Relaxed structures: La2O3

Superlattices of La2O3 and Y2O3 were built with (0001) interfaces. Each has n planes of La and then n of Y, and n was varied. Each stands free: its atoms and lattice relaxed, so the two kinds of layer share one in-plane lattice. The two pure crystals are given unstrained, in the same structure.

LaYO3 (P3m1), 3 + 3 superlattice, relaxed in PBEsol (VASP):
{"group": "P3m1", "cell": {"a": 3.78, "c": 17.7}, "sites": [["La", "1a", 0, 0, 0.9167], ["La", "1c", "2/3", "1/3", 0.0914], ["La", "1c", "2/3", "1/3", 0.7363], ["O", "1a", 0, 0, 0.1333], ["O", "1a", 0, 0, 0.4464], ["O", "1a", 0, 0, 0.7784], ["O", "1b", "1/3", "2/3", 0.0068], ["O", "1b", "1/3", "2/3", 0.3397], ["O", "1b", "1/3", "2/3", 0.6531], ["O", "1c", "2/3", "1/3", 0.2312], ["O", "1c", "2/3", "1/3", 0.5426], ["O", "1c", "2/3", "1/3", 0.8782], ["Y", "1a", 0, 0, 0.2601], ["Y", "1a", 0, 0, 0.5716], ["Y", "1c", "2/3", "1/3", 0.4144]]}
